Rb4Cu3VF12 (I4/mmm)

The starting structure is that of K4MgCu3F12 (Im-3m), with Mg replaced by V, and K replaced by Rb.

Method
VASP relaxed the atoms and the lattice in PBE+U, with PBE PAW potentials (F, V_pv, Cu, Rb_sv), a 520 eV cutoff, Gaussian smearing of 0.05 eV, U = 3.25 eV on V d and 4×4×4 k-points along the computed cell's own vectors. r2SCAN was run once at that geometry, with no U, from the same starting spins. The spins are collinear and spin–orbit coupling is left out, so no moment has an orbital part. An atom's moment is the part within a sphere round it, so the atoms' moments needn't add up to the cell's. In a test, such moments on V to Ni lay typically 0.2 to 0.4 μB from measured ordered moments. In a test, a search of spin orders like the one below ended with antiparallel spins for three in four known antiferromagnets, and with parallel ones for seven in eight ferromagnets.

Computing times, on virtual CPUs of a shared Intel Xeon server
Method | k-points | Work | Runs | Total CPU time
PBE+U (VASP) | 4×4×4 | 1 cell of 20 atoms, relaxed | 12 | 10 h
r2SCAN (VASP) | 4×4×4 | 1 cell of 20 atoms, fixed geometry | 1 | 2.5 h
A total includes any relaxation, mostly from another method's geometry, and further runs for band edges, spin states, other properties or references, whose cells and meshes can differ.

A machine-learned potential finds that the relaxed structure, once disturbed, distorts and gains about 6 meV per atom or more. In a metal, r2SCAN tends to overstate moments. The PBE+U formation energy is against the pure elements, each relaxed by the same method but with no U on V. It includes the fitted corrections of Wang et al. (2021) that the Materials Project uses: −0.462 eV for each F and −1.700 eV for each V. In a test on known compounds, such values lay typically 0.05 eV per atom from measured enthalpies, and over 0.18 in one case of ten. It doesn't show whether the crystal is stable against other compounds.

Structure
The crystal is tetragonal, I4/mmm (No. 139), with a = 8.708 Å, c = 8.087 Å. These and the sites are of the conventional cell, and the computed one has 20 atoms.

Element | Site | Position | Spin moment in PBE+U (μB) | Spin moment in r2SCAN (μB)
F | 8j | 0.2298, 1/2, 0 | −0.03 | −0.04
F | 4e | 0, 0, 0.2559 | 0.02 | 0.03
F | 8i | 0, 0.2227, 0 | 0.00 | 0.00
F | 4d | 0, 1/2, 1/4 | −0.06 | −0.07
V | 2a | 0, 0, 0 | 1.91 | 1.86
Cu | 2b | 0, 0, 1/2 | 0.30 | 0.37
Cu | 4c | 0, 1/2, 0 | −0.44 | −0.60
Rb | 8f | 1/4, 1/4, 1/4 | 0.00 | 0.00

Results
Net spin moment of the 20-atom cell: PBE+U gives 1.23 μB, r2SCAN gives 0.95 μB
Formation energy: PBE+U gives −2.585 eV/atom
Volume: PBE+U gives 15.33 Å³ per atom

In PBE+U the state given has antiparallel spins that don't cancel, and no gap or one of under 0.1 eV. Its spins started with sizes of 3 μB on V and 1 μB on Cu. The crystal was first relaxed from a start with parallel spins, and two other patterns of signs were then tried at that geometry. The lower lay 173 meV per atom of Cu or V below the first state, so it was relaxed in its turn and is the one given. The first had parallel spins, with a net moment of 3.79 μB for this cell. An order that wasn't tried may lie lower. The relaxation kept the symmetry of the atoms and their starting spins. Any distortions of under 0.02 Å were then averaged out. The crystal started in the space group Im-3m and ended in I4/mmm. That change may belong to this one state at 0 K, and need not be seen in a sample.